Relaxed structures: Sn4Si4C5Ge3

In Sn4Si4C5Ge3, one Si atom in 8 (site 2 of 4) was replaced by Al or Fe. All runs used one cell of 32 atoms, in which the atoms and the lattice relaxed.

Sn4Si4C5Ge3 (P1), relaxed in r2SCAN:
32
Lattice="-0.0001 7.19 -0.0001 1.6374 3.5951 -6.1842 -10.3952 -1.7972 -6.055" pbc="T T T"
C -8.735 1.798 -11.785
C -8.735 5.393 -11.785
Si -8.007 3.595 -11.014
Si -8.007 7.19 -11.014
C -6.077 3.595 -10.529
C -6.077 7.19 -10.529
Ge -9.514 3.595 -9.284
Ge -9.514 7.19 -9.284
Sn -3.138 5.393 -8.582
Sn -3.138 8.988 -8.582
Si -5.95 3.595 -8.543
Si -5.95 7.19 -8.543
C -4.192 3.595 -7.887
C -4.192 7.19 -7.887
Sn -9.418 1.798 -7.557
Sn -9.418 5.393 -7.558
Ge -6.907 1.798 -7.391
Ge -6.907 5.393 -7.391
Si -0.288 3.595 -6.288
Si -0.288 7.19 -6.288
Sn -4.014 3.595 -5.643
Sn -4.014 7.19 -5.643
C -1.836 3.595 -5.132
C -1.836 7.19 -5.132
Si -6.799 1.798 -5.004
Si -6.799 5.393 -5.004
C -4.939 1.798 -4.635
C -4.939 5.393 -4.635
Sn -1.501 1.798 -3.947
Sn -1.501 5.393 -3.947
Ge -2.34 1.797 -1.517
Ge -2.34 5.392 -1.517

Al substituting for Si (site 2 of 4) in Sn4Si4C5Ge3 (P1), 1 in 8, relaxed in r2SCAN:
32
Lattice="-0.0002 7.113 0.0001 1.6512 3.5564 -6.2476 -10.4153 -1.7781 -6.0996" pbc="T T T"
C -8.766 1.771 -11.884
C -8.757 5.342 -11.883
Si -7.995 3.557 -11.119
Si -8.022 7.113 -11.084
C -6.085 3.556 -10.752
C -6.095 7.114 -10.607
Ge -9.497 3.56 -9.36
Ge -9.53 7.109 -9.344
Al -5.919 3.556 -8.719
Sn -3.126 5.331 -8.661
Sn -3.124 8.895 -8.664
Si -5.958 7.114 -8.617
C -4.208 7.114 -7.952
C -4.129 3.556 -7.916
Sn -9.434 1.779 -7.587
Sn -9.433 5.333 -7.58
Ge -6.944 1.798 -7.405
Ge -6.943 5.315 -7.405
Si -0.302 3.552 -6.358
Si -0.283 7.118 -6.357
Sn -4.019 3.557 -5.698
Sn -4.02 7.112 -5.693
C -1.83 3.556 -5.178
C -1.83 7.114 -5.191
Si -6.816 1.746 -5.05
Si -6.816 5.367 -5.05
C -4.954 1.774 -4.664
C -4.955 5.339 -4.665
Sn -1.499 1.777 -3.979
Sn -1.475 5.336 -3.984
Ge -2.336 5.328 -1.552
Ge -2.339 1.785 -1.54

Al substituting for Si (site 2 of 4) in Sn4Si4C5Ge3 (P1), 1 in 8, relaxed in PBEsol:
32
Lattice="-0.0001 6.9756 0.0009 1.6797 3.4871 -6.3163 -10.3032 -1.7445 -6.0902" pbc="T T T"
C -8.635 1.74 -11.872
C -8.622 5.235 -11.881
Si -7.843 3.488 -11.199
Si -7.861 6.974 -11.16
C -5.963 6.976 -10.677
Ge -9.313 3.5 -9.412
Ge -9.352 6.955 -9.404
Al -5.83 3.484 -8.802
Sn -3.022 5.23 -8.737
Si -5.871 6.978 -8.687
Sn -3.016 8.721 -8.737
C -4.056 3.486 -7.967
C -4.132 6.977 -8.001
Sn -9.433 1.739 -7.571
Sn -9.418 5.228 -7.545
Ge -6.906 1.776 -7.416
Ge -6.893 5.198 -7.413
Si -0.256 3.484 -6.36
Si -0.241 6.98 -6.358
Sn -3.966 3.489 -5.748
Sn -3.974 6.974 -5.745
C -1.801 3.487 -5.229
C -1.807 6.975 -5.246
Si -6.738 1.724 -5.044
Si -6.736 5.251 -5.042
C -4.881 1.742 -4.68
C -4.88 5.233 -4.677
C -7.635 -0.001 -4.514
Sn -1.459 1.74 -4.013
Sn -1.429 5.234 -4.018
Ge -2.24 5.226 -1.558
Ge -2.247 1.752 -1.546

Fe substituting for Si (site 2 of 4) in Sn4Si4C5Ge3 (P1), 1 in 8, spin-polarized, relaxed in r2SCAN:
32
Lattice="0.0001 7.0736 -0.0002 1.6079 3.537 -6.2536 -10.3795 -1.7684 -6.1666" pbc="T T T"
C -8.774 1.743 -11.974
C -8.775 5.331 -11.986
Si -8.006 3.538 -11.243
Si -8.05 7.072 -11.149
C -6.123 7.073 -10.667
Ge -9.501 3.555 -9.489
Ge -9.488 7.07 -9.345
Fe -5.788 3.535 -8.92
Sn -3.223 5.294 -8.68
Si -5.991 7.073 -8.663
Sn -3.226 8.852 -8.689
C -4.245 7.074 -7.969
C -4.241 3.535 -7.841
Sn -9.339 1.841 -7.657
Sn -9.328 5.244 -7.638
Ge -6.809 1.939 -7.49
Ge -6.802 5.131 -7.489
Si -0.325 3.523 -6.368
Si -0.329 7.085 -6.387
Sn -4.034 7.079 -5.709
Sn -4.013 3.531 -5.639
C -1.831 3.523 -5.165
C -1.85 7.086 -5.201
Si -6.822 1.76 -5.092
Si -6.818 5.313 -5.095
C -7.729 -0.001 -4.693
C -4.969 1.755 -4.669
C -4.964 5.318 -4.675
Sn -1.488 1.758 -3.953
Sn -1.513 5.315 -3.987
Ge -2.385 5.311 -1.569
Ge -2.381 1.759 -1.542

Fe substituting for Si (site 2 of 4) in Sn4Si4C5Ge3 (P1), 1 in 8, spin-polarized, relaxed in PBEsol:
32
Lattice="-0.001 6.9922 0.0019 1.6166 3.4943 -6.2591 -10.291 -1.7481 -6.1354" pbc="T T T"
C -8.677 1.719 -11.867
C -8.676 5.267 -11.911
Si -7.884 3.496 -11.202
Si -7.944 6.979 -11.11
C -6.033 6.986 -10.672
Ge -9.417 3.562 -9.481
Ge -9.359 6.963 -9.264
Fe -5.753 3.484 -8.968
Sn -3.189 5.223 -8.702
Si -5.943 6.993 -8.684
Sn -3.194 8.76 -8.704
C -4.203 6.991 -7.97
C -4.288 3.495 -7.867
Sn -9.283 1.865 -7.595
Ge -6.725 1.967 -7.504
Ge -6.682 5.013 -7.497
Sn -9.23 5.151 -7.515
Si -0.278 3.486 -6.304
Si -0.298 6.995 -6.334
Sn -3.977 3.486 -5.656
Sn -4.006 6.999 -5.724
C -1.811 3.476 -5.164
C -1.844 7.006 -5.204
Si -6.761 1.75 -5.083
Si -6.752 5.236 -5.079
C -7.628 -0.005 -4.703
C -4.912 1.738 -4.672
C -4.899 5.251 -4.672
Sn -1.532 5.254 -3.976
Sn -1.452 1.73 -3.94
Ge -2.355 1.731 -1.532
Ge -2.359 5.259 -1.544
